Relaxed structures: Fe4CoPdNi2

In Fe4CoPdNi2, every Ni atom was replaced by Mn or Au. Each began in the structure of Fe4CoPdNi2, and the atoms and the lattice relaxed within its symmetry.

Fe4CoPdAu2 (I4/mmm), held on the lattice of Fe4CoPdNi2, spin-polarized, relaxed in PBEsol (VASP):
{"group": "I4/mmm", "cell": {"a": 3.58, "c": 14.248}, "sites": [["Au", "4e", 0, 0, 0.2504], ["Co", "2a", 0, 0, 0], ["Fe", "8g", 0, 0.5, 0.1161], ["Pd", "2b", 0, 0, 0.5]]}
